Relaxed structures: InNbP2Br2

In InNbP2Br2, every Br atom was replaced by Cl or I. Each began in the structure of InNbP2Br2, and the atoms and the lattice relaxed within its symmetry.

InNbP2Cl2 (P2/m), held on the lattice of InNbP2Br2, relaxed in PBE+D3(BJ) (VASP):
{"group": "P2/m", "cell": {"a": 6.069, "b": 3.513, "c": 6.901, "beta": 97.12}, "sites": [["Cl", "2n", 0.2661, 0.5, 0.1566], ["In", "1f", 0, 0.5, 0.5], ["Nb", "1a", 0, 0, 0], ["P", "2m", 0.2203, 0, 0.7225]]}
